Relaxed structures: BaSrMg2Si2

Superlattices of BaSrMg2Si2 and BaSrZn2Si2 were built with (100) interfaces. Each has n planes of Mg and then n of Zn, and n was varied. Each stands free: its atoms and lattice relaxed, so the two kinds of layer share one in-plane lattice. The two pure crystals are given unstrained, in the same structure.

BaSrMg2Si2 (P4mm), relaxed in PBEsol (VASP):
{"group": "P4mm", "cell": {"a": 4.546, "c": 7.638}, "sites": [["Ba", "1a", 0, 0, 0.0007], ["Mg", "2c", 0, 0.5, 0.6565], ["Si", "1a", 0, 0, 0.4426], ["Si", "1b", 0.5, 0.5, 0.8678], ["Sr", "1b", 0.5, 0.5, 0.322]]}

BaSrMgZnSi2 (Pmm2), 1 + 1 superlattice, relaxed in PBEsol (VASP):
{"group": "Pmm2", "cell": {"a": 4.432, "b": 4.447, "c": 7.543}, "sites": [["Ba", "1a", 0, 0, 0.9928], ["Mg", "1c", 0.5, 0, 0.6559], ["Si", "1a", 0, 0, 0.4487], ["Si", "1d", 0.5, 0.5, 0.8583], ["Sr", "1d", 0.5, 0.5, 0.3343], ["Zn", "1b", 0, 0.5, 0.6561]]}

BaSrMgZnSi2 (Pm), 2 + 2 superlattice, relaxed in PBEsol (VASP):
{"group": "Pm", "cell": {"a": 7.522, "b": 4.449, "c": 8.928, "beta": 90.12}, "sites": [["Ba", "1a", 0.0037, 0, 0.0085], ["Ba", "1a", 0.0144, 0, 0.4916], ["Mg", "1a", 0.3416, 0, 0.7489], ["Mg", "1b", 0.3464, 0.5, 0.9973], ["Si", "1a", 0.5389, 0, 0.4933], ["Si", "1a", 0.5577, 0, 0.0012], ["Si", "1b", 0.1304, 0.5, 0.7476], ["Si", "1b", 0.159, 0.5, 0.2583], ["Sr", "1b", 0.6507, 0.5, 0.2569], ["Sr", "1b", 0.6765, 0.5, 0.7433], ["Zn", "1a", 0.3471, 0, 0.2431], ["Zn", "1b", 0.3414, 0.5, 0.5099]]}

BaSrZn2Si2 (P4mm), relaxed in PBEsol (VASP):
{"group": "P4mm", "cell": {"a": 4.371, "c": 7.396}, "sites": [["Ba", "1a", 0, 0, 0.9832], ["Si", "1a", 0, 0, 0.4608], ["Si", "1b", 0.5, 0.5, 0.8447], ["Sr", "1b", 0.5, 0.5, 0.3468], ["Zn", "2c", 0, 0.5, 0.6553]]}
